Relaxed structures: CrRh2

The outermost plane of Cr on both faces of a (001) film of CrRh2 was replaced by V, Mo or W. The film has 12 atoms in its cell. They relaxed, at the in-plane lattice that an earlier step gave it.

A (001) film of CrRh2, about 11 Å thick, spin-polarized, relaxed in PBEsol:
12
Lattice="3.7144 0 0 0 3.7144 0 0 0 22.4388" pbc="T T F"
Rh 1.857 0 6.513
Cr 0 1.857 6.612
Rh 0 0 8.414
Rh 1.857 1.857 8.407
Cr 0 1.857 10.238
Rh 1.857 0 10.308
Rh 0 0 12.13
Cr 1.857 1.857 12.201
Rh 1.857 0 14.025
Rh 0 1.857 14.032
Cr 1.857 1.857 15.826
Rh 0 0 15.926

A (001) film of CrRh2, about 11 Å thick, with V for the outermost Cr, relaxed in PBEsol:
12
Lattice="3.7144 0 0 0 3.7144 0 0 0 22.4128" pbc="T T F"
Rh 1.857 0 6.493
V 0 1.857 6.728
Rh 0 0 8.39
Rh 1.857 1.857 8.362
Rh 1.857 0 10.299
Cr 0 1.857 10.425
Cr 1.857 1.857 11.987
Rh 0 0 12.114
Rh 1.857 0 14.022
Rh 0 1.857 14.051
V 1.857 1.857 15.685
Rh 0 0 15.92

A (001) film of CrRh2, about 11 Å thick, with Mo for the outermost Cr, relaxed in PBEsol:
12
Lattice="3.7144 0 0 0 3.7144 0 0 0 22.4128" pbc="T T F"
Rh 1.857 0 6.517
Mo 0 1.857 6.538
Rh 0 0 8.404
Rh 1.857 1.857 8.368
Rh 1.857 0 10.302
Cr 0 1.857 10.415
Cr 1.857 1.857 11.997
Rh 0 0 12.111
Rh 1.857 0 14.008
Rh 0 1.857 14.045
Rh 0 0 15.896
Mo 1.857 1.857 15.875

A (001) film of CrRh2, about 11 Å thick, with W for the outermost Cr, relaxed in PBEsol:
12
Lattice="3.7144 0 0 0 3.7144 0 0 0 22.4128" pbc="T T F"
Rh 1.857 0 6.452
W 0 1.857 6.585
Rh 1.857 1.857 8.344
Rh 0 0 8.385
Rh 1.857 0 10.295
Cr 0 1.857 10.439
Cr 1.857 1.857 11.974
Rh 0 0 12.118
Rh 1.857 0 14.028
Rh 0 1.857 14.069
W 1.857 1.857 15.828
Rh 0 0 15.961
